Relaxed structures: Ba2DyBiO6

Hydrostatic pressure was applied to Ba2DyBiO6. The atoms and the lattice relaxed at each pressure.

Ba2DyBiO6 (Fm-3m), spin-polarized, unstable to distortion according to a learned potential, relaxed in PBEsol (VASP):
{"group": "Fm-3m", "cell": {"a": 8.587}, "sites": [["Ba", "8c", 0.25, 0.25, 0.25], ["Bi", "4b", 0, 0, 0.5], ["Dy", "4a", 0, 0, 0], ["O", "24e", 0, 0, 0.2524]]}

Ba2DyBiO6 (Fm-3m), at 2 GPa, spin-polarized, relaxed in PBEsol (VASP):
{"group": "Fm-3m", "cell": {"a": 8.543}, "sites": [["Ba", "8c", 0.25, 0.25, 0.25], ["Bi", "4b", 0, 0, 0.5], ["Dy", "4a", 0, 0, 0], ["O", "24e", 0, 0, 0.2525]]}

Ba2DyBiO6 (Fm-3m), at 4 GPa, spin-polarized, relaxed in PBEsol (VASP):
{"group": "Fm-3m", "cell": {"a": 8.502}, "sites": [["Ba", "8c", 0.25, 0.25, 0.25], ["Bi", "4b", 0, 0, 0.5], ["Dy", "4a", 0, 0, 0], ["O", "24e", 0, 0, 0.2526]]}

Ba2DyBiO6 (Fm-3m), at 6 GPa, spin-polarized, relaxed in PBEsol (VASP):
{"group": "Fm-3m", "cell": {"a": 8.464}, "sites": [["Ba", "8c", 0.25, 0.25, 0.25], ["Bi", "4b", 0, 0, 0.5], ["Dy", "4a", 0, 0, 0], ["O", "24e", 0, 0, 0.2526]]}

Ba2DyBiO6 (Fm-3m), at 8 GPa, spin-polarized, relaxed in PBEsol (VASP):
{"group": "Fm-3m", "cell": {"a": 8.428}, "sites": [["Ba", "8c", 0.25, 0.25, 0.25], ["Bi", "4b", 0, 0, 0.5], ["Dy", "4a", 0, 0, 0], ["O", "24e", 0, 0, 0.2527]]}
